Relaxed structures: Sc4GaAlN2

Films of Sc4GaAlN2 with (11-20) faces were cut to different thicknesses. Each has the bulk's composition, and bare surfaces. The in-plane lattice was held at the bulk's, and all atoms relaxed.

Sc4GaAlN2 (P-6m2), relaxed in r2SCAN:
{"group": "P-6m2", "cell": {"a": 3.214, "c": 14.251}, "sites": [["Al", "1b", 0, 0, 0.5], ["Ga", "1e", "2/3", "1/3", 0], ["N", "2h", "1/3", "2/3", 0.246], ["Sc", "2g", 0, 0, 0.1599], ["Sc", "2i", "2/3", "1/3", 0.3321]]}

The (11-20) surface of Sc4GaAlN2 (P-6m2), 4.8 Å film, relaxed in r2SCAN:
24
Lattice="14.255 0 0 0 5.5656 0 0 0 16.182" pbc="T T F"
Sc 2.302 0.714 6.486
Sc 11.953 0.714 6.486
Sc 4.701 3.008 6.501
Sc 9.554 3.008 6.501
Al 7.127 1.232 6.717
Ga 0 2.416 6.709
N 3.493 4.638 6.668
N 10.762 4.638 6.668
Sc 4.757 0.076 8.091
Sc 9.498 0.076 8.091
N 3.504 1.858 8.091
N 10.751 1.858 8.091
Sc 2.214 3.637 8.091
Sc 12.041 3.637 8.091
Al 7.127 3.823 8.091
Ga 0 5.52 8.091
Al 7.127 1.232 9.465
Ga 0 2.416 9.473
N 3.493 4.638 9.514
N 10.762 4.638 9.514
Sc 2.302 0.714 9.696
Sc 11.953 0.714 9.696
Sc 4.701 3.008 9.681
Sc 9.554 3.008 9.681

The (11-20) surface of Sc4GaAlN2 (P-6m2), 4.8 Å film, relaxed in PBEsol:
24
Lattice="14.2345 0 0 0 5.512 0 0 0 16.182" pbc="T T F"
Sc 2.312 0.726 6.506
Sc 11.923 0.726 6.506
Sc 4.691 2.961 6.516
Sc 9.543 2.961 6.516
Al 7.117 1.184 6.728
Ga 0 2.428 6.73
N 3.494 4.594 6.667
N 10.741 4.594 6.667
Sc 4.743 0.062 8.091
Sc 9.492 0.062 8.091
N 3.502 1.842 8.091
N 10.732 1.842 8.091
Sc 2.233 3.618 8.091
Sc 12.001 3.618 8.091
Al 7.117 3.797 8.091
Ga 0 5.439 8.091
Al 7.117 1.184 9.454
Ga 0 2.428 9.452
N 3.494 4.594 9.515
N 10.741 4.594 9.515
Sc 2.312 0.726 9.676
Sc 11.923 0.726 9.676
Sc 4.691 2.961 9.666
Sc 9.543 2.961 9.666

The (11-20) surface of Sc4GaAlN2 (P-6m2), 6.4 Å film, relaxed in r2SCAN:
32
Lattice="14.255 0 0 0 5.5656 0 0 0 17.7729" pbc="T T F"
Sc 2.328 0.733 6.503
Sc 11.927 0.733 6.503
Sc 4.708 3 6.507
Sc 9.547 3 6.507
N 3.5 4.637 6.751
N 10.755 4.637 6.751
Al 7.127 1.298 6.935
Ga 0 2.346 6.972
N 3.513 1.859 7.912
N 10.742 1.859 7.912
Ga 0 5.429 8.029
Sc 4.774 0.058 8.132
Sc 9.481 0.058 8.132
Sc 2.227 3.654 8.108
Sc 12.028 3.654 8.108
Al 7.127 3.862 8.066
Sc 4.774 2.84 9.641
Sc 9.481 2.84 9.641
Sc 2.227 0.871 9.665
Sc 12.028 0.871 9.665
Al 7.127 1.079 9.707
Ga 0 2.646 9.744
N 3.513 4.641 9.86
N 10.742 4.641 9.86
Al 7.127 4.081 10.837
Ga 0 5.128 10.801
N 3.5 1.854 11.022
N 10.755 1.854 11.022
Sc 4.708 0.217 11.266
Sc 9.547 0.217 11.266
Sc 2.328 3.516 11.27
Sc 11.927 3.516 11.27

The (11-20) surface of Sc4GaAlN2 (P-6m2), 6.4 Å film, relaxed in PBEsol:
32
Lattice="14.2345 0 0 0 5.512 0 0 0 17.7729" pbc="T T F"
Sc 2.331 0.734 6.517
Sc 11.904 0.734 6.517
Sc 4.688 2.964 6.521
Sc 9.547 2.964 6.521
N 3.494 4.594 6.725
N 10.741 4.594 6.725
Al 7.117 1.261 6.967
Ga 0 2.325 7.046
N 3.509 1.843 7.937
N 10.725 1.843 7.937
Al 7.117 3.83 8.049
Ga 0 5.363 8.018
Sc 4.743 0.04 8.147
Sc 9.492 0.04 8.147
Sc 2.247 3.646 8.137
Sc 11.987 3.646 8.137
Sc 2.247 0.89 9.636
Sc 11.987 0.89 9.636
Sc 4.743 2.796 9.626
Sc 9.492 2.796 9.626
Al 7.117 1.074 9.724
Ga 0 2.607 9.755
N 3.509 4.599 9.836
N 10.725 4.599 9.836
Ga 0 5.081 10.727
Al 7.117 4.017 10.806
N 3.494 1.838 11.047
N 10.741 1.838 11.047
Sc 4.688 0.208 11.252
Sc 9.547 0.208 11.252
Sc 2.331 3.49 11.256
Sc 11.904 3.49 11.256

The (11-20) surface of Sc4GaAlN2 (P-6m2), 8.0 Å film, relaxed in r2SCAN:
40
Lattice="14.255 0 0 0 5.5656 0 0 0 19.3639" pbc="T T F"
Sc 2.31 0.734 6.507
Sc 11.945 0.734 6.507
Sc 4.728 2.992 6.508
Sc 9.527 2.992 6.508
N 3.51 4.639 6.656
N 10.745 4.639 6.656
Al 7.127 1.321 7.062
Ga 0 2.309 7.113
N 3.516 1.858 7.942
N 10.739 1.858 7.942
Sc 4.711 0.039 8.111
Sc 9.544 0.039 8.111
Sc 2.304 3.67 8.093
Sc 11.951 3.67 8.093
Ga 0 5.387 8.149
Al 7.127 3.908 8.208
Al 7.127 0.883 9.682
Sc 2.229 0.953 9.682
Sc 12.026 0.953 9.682
Sc 4.787 2.765 9.682
Sc 9.468 2.765 9.682
Ga 0 2.869 9.682
N 3.498 4.635 9.682
N 10.757 4.635 9.682
Al 7.127 3.908 11.156
Ga 0 5.387 11.215
Sc 4.711 0.039 11.253
Sc 9.544 0.039 11.253
Sc 2.304 3.67 11.271
Sc 11.951 3.67 11.271
N 3.516 1.858 11.421
N 10.739 1.858 11.421
Al 7.127 1.321 12.302
Ga 0 2.309 12.251
N 3.51 4.639 12.708
N 10.745 4.639 12.708
Sc 2.31 0.734 12.857
Sc 11.945 0.734 12.857
Sc 4.728 2.992 12.855
Sc 9.527 2.992 12.855

The (11-20) surface of Sc4GaAlN2 (P-6m2), 8.0 Å film, relaxed in PBEsol:
40
Lattice="14.2345 0 0 0 5.512 0 0 0 19.3639" pbc="T T F"
Sc 2.312 0.734 6.541
Sc 11.923 0.734 6.541
Sc 4.718 2.958 6.538
Sc 9.516 2.958 6.538
N 3.506 4.597 6.666
N 10.729 4.597 6.666
Al 7.117 1.284 7.073
Ga 0 2.284 7.166
N 3.514 1.842 7.957
N 10.72 1.842 7.957
Sc 4.698 0.034 8.128
Sc 9.536 0.034 8.128
Sc 2.311 3.643 8.113
Sc 11.924 3.643 8.113
Al 7.117 3.868 8.217
Ga 0 5.328 8.188
Sc 2.243 0.948 9.682
Al 7.117 0.889 9.682
Sc 11.991 0.948 9.682
Sc 4.764 2.742 9.682
Sc 9.471 2.742 9.682
Ga 0 2.848 9.682
N 3.498 4.591 9.682
N 10.736 4.591 9.682
Al 7.117 3.868 11.147
Sc 4.698 0.034 11.236
Sc 9.536 0.034 11.236
Ga 0 5.328 11.175
Sc 2.311 3.643 11.25
Sc 11.924 3.643 11.25
N 3.514 1.842 11.407
N 10.72 1.842 11.407
Ga 0 2.284 12.198
Al 7.117 1.284 12.291
N 3.506 4.597 12.698
N 10.729 4.597 12.698
Sc 2.312 0.734 12.823
Sc 11.923 0.734 12.823
Sc 4.718 2.958 12.826
Sc 9.516 2.958 12.826
